Computed properties of Mg3NbIr4 (I4/mmm)

Mg3NbIr4 was modelled from Mg3NbIr4 (P4/mmm) by rearranging the Mg and Nb atoms into a pattern of space group I4/mmm.

Our DFT code relaxed the cell in r2SCAN, with our DFT code's soft PAW datasets, plane waves to 500 eV, Gaussian smearing of 0.1 eV. That geometry also served for the hybrid HSE06 (our DFT code). A copy was also relaxed with PBEsol (our DFT code) and the machine-learned potential PET-OMat-S.

Computing times, on virtual CPUs of a shared Intel Xeon server
Method | k-points | One run
r2SCAN (our DFT code) | 6×6×6 | 1.9 min on 2 CPUs
r2SCAN (VASP) | 6×6×6 | not given
PBEsol (our DFT code) | 6×6×6 | 3.9 min on 1 CPU
mBEEF (VASP) | 6×6×6 | not given
r2SCAN+SOC (our DFT code) | 6×6×6 | 7.3 min on 8 CPUs
HSE06 (our DFT code) | 6×6×6 | 2.9 min on 12 CPUs
HISS (our DFT code) | 6×6×6 | 6.8 min on 12 CPUs
PET-OMat-S | n/a | under 1 s on 1 CPU
One run is the wall time to compute the 16-atom cell from scratch, at fixed geometry with those k-points, plus any analysis of its bands, orbitals and charges, which differs between methods.

HSE06 tends to make a metal's bands too wide and its moments too large, so a GGA is often nearer to measurement. The density of states is a broadened average over interpolated bands, and can be 20% or more from the value at the Fermi level itself.

Formation energy (eV/atom): r2SCAN gives −0.539, PBEsol gives −0.418, PET-OMat-S gives −0.455
Volume per atom (Å³): r2SCAN gives 15.07, PBEsol gives 14.92, PET-OMat-S gives 15.45
Bulk modulus (GPa): PET-OMat-S gives 166
Density of states within 0.4 eV of E_F (states/eV per atom): r2SCAN gives 0.25, HSE06 gives 0.21, PBEsol gives 0.26

It has no band gap in r2SCAN. It has none in HSE06 or HISS either.

At 0 K, PET-OMat-S finds no imaginary vibration in a supercell of 64 atoms. In r2SCAN another ordering, of space group P4/mmm, lies 24 meV/atom lower.

The crystal is tetragonal, I4/mmm (No. 139), with a = 6.225 Å, c = 12.445 Å. Its sites are Mg 8g (0, 1/2, 0.1251), 4e (0, 0, 0.3776); Nb 4e (0, 0, 0.1281); Ir 8h (0.243, 0.243, 0), 8f (1/4, 1/4, 1/4).